Relaxed structures: GaAl4P5

In GaAl4P5, one Al atom in 12 (site 1 of 2) was replaced by Si or Ge. All runs used one cell of 30 atoms, in which the atoms and the lattice relaxed.

GaAl4P5 (Cm), relaxed in r2SCAN:
{"group": "Cm", "cell": {"a": 6.703, "b": 19.355, "c": 3.871, "beta": 125.26}, "sites": [["Al", "4b", 0.0001, 0.1998, 0.0002], ["Al", "4b", 0.5, 0.0998, 0], ["Ga", "2a", 0.5, 0.5, 0], ["P", "2a", 0.2497, 0, 0.7497], ["P", "4b", 0.2498, 0.4001, 0.7498], ["P", "4b", 0.2503, 0.2, 0.7503]]}

GaAl4P5 (Cm), relaxed in PBE:
{"group": "Cm", "cell": {"a": 6.744, "b": 19.475, "c": 3.895, "beta": 125.26}, "sites": [["Al", "4b", 0.5, 0.1, 0.9999], ["Al", "4b", 0.5, 0.3, 0], ["Ga", "2a", 0.4998, 0.5, 0.9998], ["P", "2a", 0.2487, 0.5, 0.2488], ["P", "4b", 0.2501, 0.3, 0.2502], ["P", "4b", 0.2506, 0.1002, 0.2506]]}

Si substituting for Al (site 1 of 2) in GaAl4P5 (Cm), 1 in 12, relaxed in r2SCAN:
30
Lattice="-3.8322 0.0012 -5.4485 7.7309 -0.0003 -5.4955 -1.9149 -9.6177 -2.7229" pbc="T T T"
Al 0.047 -7.692 -10.957
Al 3.886 -3.845 -10.925
P -1.942 -7.695 -9.616
P 1.973 -7.695 -9.581
P 1.96 -3.856 -9.551
Ga 1.972 -9.598 -8.207
Al -1.932 -5.769 -8.19
Al 1.971 -5.791 -8.201
Al 1.967 -1.918 -8.206
Al 5.805 -1.921 -8.203
P 3.899 -9.614 -6.86
P 3.9 -5.772 -6.859
P 0.028 -9.547 -6.806
P -3.826 -5.764 -6.808
P 0.026 -5.847 -6.799
P 0.052 -1.935 -6.819
P 3.881 -1.913 -6.832
Al -3.835 -7.693 -5.467
Si 0.005 -7.698 -5.464
Al 3.881 -3.848 -5.48
Ga -0.021 -0.001 -5.467
Al 0.019 -3.862 -5.43
P -1.846 -7.696 -4.136
P -1.91 -3.84 -4.084
P 1.966 -3.831 -4.091
P -1.914 -0.004 -4.087
Al -1.903 -5.761 -2.731
Al 1.936 -1.905 -2.708
P 0.01 -1.929 -1.364
Ga 0.007 -0.012 -0.011

Si substituting for Al (site 1 of 2) in GaAl4P5 (Cm), 1 in 12, relaxed in PBE:
30
Lattice="-3.8565 0.0016 -5.4814 7.7815 0.0041 -5.5299 -1.9303 -9.6725 -2.7363" pbc="T T T"
P 0.065 -9.665 -12.37
Al 0.046 -7.728 -11.021
Al 3.911 -3.865 -10.991
P -1.955 -7.73 -9.675
P 1.985 -7.728 -9.641
P 1.973 -3.875 -9.611
Ga 1.982 -9.648 -8.252
Al 1.98 -1.93 -8.254
Al 5.843 -1.932 -8.252
Al -1.945 -5.796 -8.239
Al 1.983 -5.818 -8.248
P -3.852 -5.796 -6.851
P 3.925 -5.802 -6.903
P 0.053 -1.953 -6.862
P 3.907 -1.927 -6.875
P 0.025 -9.599 -6.836
P 0.025 -5.877 -6.843
Al -3.862 -7.732 -5.497
Si 0.003 -7.735 -5.494
Al 0.018 -3.887 -5.462
Al 3.905 -3.87 -5.513
Ga -0.023 0.001 -5.5
P -1.862 -7.734 -4.162
P -1.923 -3.862 -4.11
P 1.978 -3.85 -4.117
P -1.927 -0.004 -4.103
Al -1.916 -5.791 -2.747
Al 1.948 -1.916 -2.722
P 0.009 -1.947 -1.373
Ga 0.005 -0.013 -0.01

Ge substituting for Al (site 1 of 2) in GaAl4P5 (Cm), 1 in 12, relaxed in r2SCAN:
30
Lattice="-3.8898 -0.0017 -5.4607 7.7815 -0.0059 -5.4621 -1.9414 -9.6587 -2.7358" pbc="T T T"
Al 0.022 -7.734 -10.935
Al 3.879 -7.734 -10.947
Al 3.889 -3.869 -10.926
Ga 3.885 -0.02 -10.92
P -1.896 -7.733 -9.553
P 1.953 -7.734 -9.569
P 1.949 -3.874 -9.557
Ga 1.964 -9.654 -8.201
Al -1.948 -5.794 -8.188
Al 1.961 -5.812 -8.195
Al 5.831 -5.791 -8.19
Al 1.951 -1.94 -8.187
Al 5.833 -1.937 -8.196
P -3.891 -5.793 -6.842
P 0.005 -5.79 -6.845
P 3.895 -5.795 -6.829
P 0.009 -1.946 -6.825
P 3.894 -1.931 -6.828
Al 3.896 -3.863 -5.455
Ga -0.008 -0.011 -5.458
Ge -0.002 -7.734 -5.447
Al 0.003 -3.867 -5.44
P -1.993 -7.727 -4.096
P -1.949 -3.863 -4.105
P 1.954 -3.855 -4.092
P -1.949 -0.002 -4.109
P 1.948 -0.012 -4.116
P 5.838 -0.006 -4.098
Al 1.949 -1.934 -2.709
P -0.004 -1.929 -1.376

Ge substituting for Al (site 1 of 2) in GaAl4P5 (Cm), 1 in 12, relaxed in PBE:
30
Lattice="-3.9178 -0.0025 -5.5007 7.8347 -0.0047 -5.5001 -1.9571 -9.7275 -2.7561" pbc="T T T"
Al 0.022 -7.785 -11.01
Al 3.899 -7.784 -11.022
Ga 3.906 -0.02 -10.995
P -1.897 -7.781 -9.615
P 1.963 -7.783 -9.637
P 1.963 -3.899 -9.63
P 1.957 -0.009 -9.615
Ga 1.975 -9.727 -8.261
Al 1.972 -5.847 -8.256
Al -1.961 -5.83 -8.249
Al 5.865 -5.827 -8.246
Al 1.962 -1.959 -8.245
P -3.921 -5.835 -6.896
P 0.004 -5.816 -6.904
P 3.917 -5.835 -6.876
P 0.004 -1.966 -6.88
P 3.921 -1.955 -6.882
Ge -0.002 -7.784 -5.482
Al -3.92 -3.893 -5.507
Al 0.001 -3.894 -5.483
Al 3.922 -3.892 -5.493
Ga -0.006 -0.014 -5.498
P -2.024 -7.775 -4.119
P -1.964 -3.892 -4.138
P 1.963 -3.883 -4.127
P -1.963 -0.001 -4.131
P 1.963 -0.025 -4.143
Al -1.962 -1.949 -2.756
Al 1.961 -1.954 -2.732
P -0.005 -1.948 -1.389
